Tetragonal TaNb2C2 from first principles

TaNb2C2 was modelled from Nb3B2 (P4/mbm) by replacing B by C, then replacing 33.3% of the Nb by Ta in an ordered pattern.

How was it computed?
The DFT code relaxed the cell in r2SCAN, with the DFT code's soft PAW datasets, plane waves to 500 eV, Gaussian smearing of 0.1 eV. A copy was also relaxed with PBEsol and the machine-learned potential PET-OMat-S.

Computing times, on virtual CPUs of a shared Intel Xeon server
Method | k-points | One run
r2SCAN | 5×5×10 | 59 s on 1 CPU
PBEsol | 5×5×10 | 29 s on 1 CPU
r2SCAN+SOC | 5×5×10 | 2 min on 1 CPU
PET-OMat-S | n/a | under 1 s on 1 CPU
PBEsol+DMFT (w2dynamics) | 14×6×6 | not given
One run is the wall time to compute the 10-atom cell from scratch, at fixed geometry with those k-points, plus any analysis of its bands, orbitals and charges, which differs between methods. DMFT's k-points and times are for primitive cells, which can have fewer atoms, and one run covers its bands and all the iterations of its loop.

The formation energy's elemental references include diamond-cubic C. The density of states is a broadened average over interpolated bands, and can be 20% or more from the value at the Fermi level itself.

Where are the atoms?
data_TaNb2C2
_symmetry_space_group_name_H-M 'P4/mbm'
_symmetry_Int_Tables_number 127
_cell_length_a 6.175
_cell_length_b 6.175
_cell_length_c 3.18
_cell_angle_alpha 90
_cell_angle_beta 90
_cell_angle_gamma 90
loop_
_atom_site_label
_atom_site_fract_x
_atom_site_fract_y
_atom_site_fract_z
C1 0.1544 0.3456 0
Ta1 0 0 0
Nb1 0.3442 0.1558 0.5

What does the calculation predict?
Property | r2SCAN | PBEsol | PET-OMat-S
Formation energy (eV/atom) | −0.277 | −0.261 | −0.175
Volume per atom (Å³) | 12.13 | 11.86 | 12.36
Bulk modulus (GPa) | n/a | 285 | 251
Density of states within 0.4 eV of E_F (states/eV per atom) | 0.42 | 0.43 | n/a
Shear modulus (GPa) | n/a | 150 | 114
Debye temperature from elasticity (K) | n/a | 538 | 473

It has no band gap in r2SCAN, and the states at the Fermi level are mainly Nb d and Ta d. Dynamical mean-field theory (PBEsol+DMFT in w2dynamics; U = 3 eV and J = 0.48 eV on Nb d) describes the paramagnet at 600 K. Such results depend on U and J. The paramagnet is a Fermi liquid. It has a mass enhancement of 1.0 and no large unscreened d moment.

What is known of its stability?
At 0 K, r2SCAN finds no imaginary vibration at the zone centre. Its r2SCAN energy of mixing from Nb3C2 and Ta3C2 in the P4/mbm structure is −9 meV/atom.